Relaxed structures: Sr5Au2Ga

One point defect at a time was put into Sr5Au2Ga: Ga vacancy; Sr vacancy (4-fold site); Sr vacancy (9-fold site). The perfect cell has 32 atoms. Its lattice was held, and the atoms relaxed.

Sr5Au2Ga (Fmmm), relaxed in r2SCAN:
{"group": "Fmmm", "cell": {"a": 11.849, "b": 11.849, "c": 15.517}, "sites": [["Au", "8g", 0.1227, 0, 0], ["Au", "8h", 0, 0.1228, 0.5], ["Ga", "8f", 0.25, 0.25, 0.25], ["Sr", "8e", 0.25, 0.25, 0], ["Sr", "16m", 0, 0.1725, 0.142], ["Sr", "16n", 0.1724, 0, 0.3579]]}

A neutral Ga vacancy in Sr5Au2Ga (Fmmm), 32-atom cell, relaxed in r2SCAN:
{"group": "C222", "cell": {"a": 11.849, "b": 15.517, "c": 11.849}, "sites": [["Au", "4k", 0.25, 0.25, 0.6253], ["Au", "4k", 0.25, 0.25, 0.8751], ["Au", "8l", 0.1251, 0.2485, 0.2483], ["Ga", "2a", 0, 0, 0], ["Ga", "2c", 0, 0.5, 0.5], ["Ga", "2d", 0, 0, 0.5], ["Sr", "4g", 0, 0.2387, 0], ["Sr", "4h", 0, 0.2419, 0.5], ["Sr", "8l", 0.0782, 0.3876, 0.7446], ["Sr", "8l", 0.082, 0.1056, 0.7497], ["Sr", "8l", 0.2468, 0.3922, 0.4199], ["Sr", "8l", 0.2493, 0.1102, 0.0801]]}

A neutral Ga vacancy in Sr5Au2Ga (Fmmm), 32-atom cell, relaxed in PBEsol (doubtful: it relaxed to a cell whose proportions differ from the given one's by over 8%):
{"group": "C222", "cell": {"a": 11.71, "b": 15.25, "c": 11.71}, "sites": [["Au", "4k", 0.25, 0.25, 0.6251], ["Au", "4k", 0.25, 0.25, 0.8756], ["Au", "8l", 0.1247, 0.2488, 0.2485], ["Ga", "2a", 0, 0, 0], ["Ga", "2c", 0, 0.5, 0.5], ["Ga", "2d", 0, 0, 0.5], ["Sr", "4g", 0, 0.239, 0], ["Sr", "4h", 0, 0.2444, 0.5], ["Sr", "8l", 0.0795, 0.388, 0.7455], ["Sr", "8l", 0.0826, 0.1063, 0.7492], ["Sr", "8l", 0.2477, 0.392, 0.4192], ["Sr", "8l", 0.2496, 0.1103, 0.0813]]}

A neutral Sr vacancy (4-fold site) in Sr5Au2Ga (Fmmm), 32-atom cell, relaxed in r2SCAN:
{"group": "C2/m", "cell": {"a": 11.849, "b": 15.517, "c": 11.849, "beta": 90.0}, "sites": [["Au", "4i", 0.1267, 0.5, 0.7492], ["Au", "4i", 0.1319, 0, 0.262], ["Au", "4i", 0.2362, 0.5, 0.1348], ["Au", "4i", 0.2491, 0.5, 0.376], ["Ga", "4g", 0, 0.2637, 0], ["Ga", "4h", 0, 0.2468, 0.5], ["Sr", "2b", 0, 0.5, 0], ["Sr", "2c", 0, 0, 0.5], ["Sr", "2d", 0, 0.5, 0.5], ["Sr", "8j", 0.0742, 0.3558, 0.252], ["Sr", "8j", 0.0747, 0.1341, 0.7656], ["Sr", "8j", 0.2332, 0.1348, 0.071], ["Sr", "8j", 0.2491, 0.3565, 0.5785]]}

A neutral Sr vacancy (4-fold site) in Sr5Au2Ga (Fmmm), 32-atom cell, relaxed in PBEsol (doubtful: it relaxed to a cell whose proportions differ from the given one's by over 8%):
{"group": "C2/m", "cell": {"a": 11.71, "b": 15.25, "c": 11.71, "beta": 90.0}, "sites": [["Au", "4i", 0.126, 0.5, 0.7496], ["Au", "4i", 0.131, 0, 0.2615], ["Au", "4i", 0.2367, 0.5, 0.1338], ["Au", "4i", 0.2493, 0.5, 0.3765], ["Ga", "4g", 0, 0.2644, 0], ["Ga", "4h", 0, 0.2462, 0.5], ["Sr", "2b", 0, 0.5, 0], ["Sr", "2c", 0, 0, 0.5], ["Sr", "2d", 0, 0.5, 0.5], ["Sr", "8j", 0.0757, 0.1342, 0.7655], ["Sr", "8j", 0.076, 0.3562, 0.2525], ["Sr", "8j", 0.2331, 0.1347, 0.0722], ["Sr", "8j", 0.2486, 0.3567, 0.58]]}

A neutral Sr vacancy (9-fold site) in Sr5Au2Ga (Fmmm), 32-atom cell, relaxed in r2SCAN:
31
Lattice="-4.1892 4.1892 7.7586 4.1892 -4.1892 7.7586 8.3785 8.3785 0" pbc="T T T"
Sr 2.691 1.355 2.195
Sr 5.739 7.034 2.227
Ga 4.309 4.112 3.848
Ga 0.006 0.03 3.911
Sr 2.726 -1.464 5.485
Sr 5.654 1.465 5.48
Sr 2.627 6.816 5.452
Sr 5.617 9.806 5.524
Sr 1.567 2.812 5.583
Sr 6.84 5.579 5.58
Au 5.144 -1.079 7.646
Sr 0.005 0.006 7.638
Au 3.11 0.955 7.646
Au -1.042 3.147 7.722
Au 7.47 3.281 7.699
Au 5.208 7.319 7.738
Au 3.13 9.397 7.738
Au 1.009 5.198 7.778
Au 9.488 5.299 7.776
Sr 8.034 0.193 8.204
Sr 4.382 3.844 8.204
Sr 2.73 6.919 9.848
Sr 5.605 9.794 9.899
Sr 2.888 -1.301 9.961
Sr 1.355 2.691 9.953
Sr 7.034 5.739 9.986
Ga 4.112 4.309 11.606
Ga 0.03 0.006 11.669
Sr 2.812 1.567 13.341
Sr 5.579 6.84 13.339
Sr 0.006 0.005 15.396

A neutral Sr vacancy (9-fold site) in Sr5Au2Ga (Fmmm), 32-atom cell, relaxed in PBEsol (doubtful: it relaxed to a cell whose proportions differ from the given one's by over 8%):
31
Lattice="-4.14 4.14 7.625 4.14 -4.14 7.625 8.28 8.28 0" pbc="T T T"
Sr 2.678 1.346 2.153
Sr 5.637 6.943 2.181
Ga 0.003 0.022 3.828
Ga 4.254 4.069 3.803
Sr 2.713 -1.427 5.403
Sr 5.574 1.434 5.412
Sr 2.611 6.751 5.367
Sr 5.533 9.673 5.436
Sr 1.512 2.772 5.483
Sr 6.801 5.522 5.481
Au 5.101 -1.063 7.53
Sr 0.003 0.005 7.537
Au 3.077 0.961 7.53
Au -1.032 3.108 7.588
Au 7.36 3.22 7.568
Au 1.009 5.149 7.648
Au 9.375 5.235 7.641
Au 5.136 7.219 7.603
Au 3.079 9.276 7.603
Sr 8.013 0.149 7.98
Sr 4.289 3.873 7.98
Sr 2.71 6.85 9.714
Sr 5.532 9.672 9.732
Sr 2.858 -1.282 9.795
Sr 1.346 2.678 9.778
Sr 6.943 5.637 9.806
Ga 4.069 4.254 11.428
Ga 0.022 0.003 11.453
Sr 2.772 1.512 13.108
Sr 5.522 6.801 13.106
Sr 0.005 0.003 15.162
